Relaxed structures: Ag2CuSn

The amount of As in Ag2CuSn was varied, by putting it in place of one Sn atom (site 1 of 2) in cells of 32 and 16 atoms. In each cell the atoms and the lattice relaxed.

As substituting for Sn (site 1 of 2) in Ag2CuSn (Pmm2), 12.5% As, relaxed in PBE (VASP):
{"group": "Imm2", "cell": {"a": 9.345, "b": 11.998, "c": 10.151}, "sites": [["Ag", "4c", 0.2477, 0, 0.6613], ["Ag", "4c", 0.2495, 0.5, 0.6628], ["Ag", "4d", 0, 0.1238, 0.0782], ["Ag", "4d", 0, 0.1263, 0.5808], ["Ag", "4d", 0, 0.2478, 0.8396], ["Ag", "4d", 0, 0.2507, 0.34], ["Ag", "4d", 0, 0.3735, 0.0794], ["Ag", "4d", 0, 0.3751, 0.5789], ["As", "2a", 0, 0, 0.8446], ["Cu", "8e", 0.2467, 0.1178, 0.915], ["Cu", "8e", 0.25, 0.1258, 0.4175], ["Sn", "2a", 0, 0, 0.3417], ["Sn", "2b", 0, 0.5, 0.338], ["Sn", "2b", 0, 0.5, 0.8403], ["Sn", "8e", 0.25, 0.2502, 0.6658]]}

As substituting for Sn (site 1 of 2) in Ag2CuSn (Pmm2), 25% As, relaxed in PBE (VASP):
{"group": "Fmm2", "cell": {"a": 9.314, "b": 11.923, "c": 10.163}, "sites": [["Ag", "8c", 0, 0.1234, 0.0774], ["Ag", "8c", 0, 0.1266, 0.5787], ["Ag", "8c", 0, 0.2483, 0.8386], ["Ag", "8d", 0.2467, 0, 0.6643], ["As", "4a", 0, 0, 0.846], ["Cu", "16e", 0.2471, 0.1191, 0.9161], ["Sn", "4a", 0, 0, 0.3396], ["Sn", "8b", 0.25, 0.25, 0.166]]}
